Computed properties of In2Ga2P3Sb (Amm2)

The starting structure is that of In4P3As (Amm2), with As replaced by Sb and half of the In replaced by Ga in one ordered arrangement.

The geometry is from PBEsol (VASP, 450 eV cutoff) under symmetry constraints. Values from the machine-learned potential PET-OMat-S and LDA (GPAW) follow a separate relaxation.

Computing times, on virtual CPUs of a shared server
Method | k-points | One run
PBEsol (VASP) | 6×4×4 | not given
LDA (GPAW) | 6×4×4 | 2.9 min on 2 CPUs
TPSS (VASP) | 6×4×4 | not given
HSE06 (VASP) | 3×2×2 | not given
PET-OMat-S | n/a | 1 s on 1 CPU
One run is the wall time to compute the 8-atom cell from scratch, at fixed geometry with those k-points, plus any analysis of its bands, orbitals and charges, which differs between methods.

The formation energy's elemental references include orthorhombic P.

data_In2Ga2P3Sb
_symmetry_space_group_name_H-M 'Amm2'
_symmetry_Int_Tables_number 38
_cell_length_a 4.085
_cell_length_b 8.261
_cell_length_c 11.72
_cell_angle_alpha 90
_cell_angle_beta 90
_cell_angle_gamma 90
loop_
_atom_site_label
_atom_site_fract_x
_atom_site_fract_y
_atom_site_fract_z
P1 0 0.2483 0.1348
P2 0.5 0 0.8635
Ga1 0.5 0.2643 0.2443
In1 0 0 0.9986
In2 0 0 0.5157
Sb1 0.5 0 0.3641

Ga has 3 P at 2.40 to 2.42 and 1 Sb at 2.60 Å.

Method | Formation energy (eV/atom) | Volume per atom (Å³) | Bulk modulus (GPa) | Highest TO phonon at Γ (cm⁻¹)
PBEsol | −0.178 | 24.72 | 64 | 328
PET-OMat-S | −0.206 | 25.83 | 56 | 313
LDA | −0.194 | 24.16 | n/a | n/a

It has no band gap in PBEsol. The tight-binding model GFN1-xTB has no result, as it failed a test of convergence.

At 0 K, PBEsol finds no imaginary vibration at the zone centre.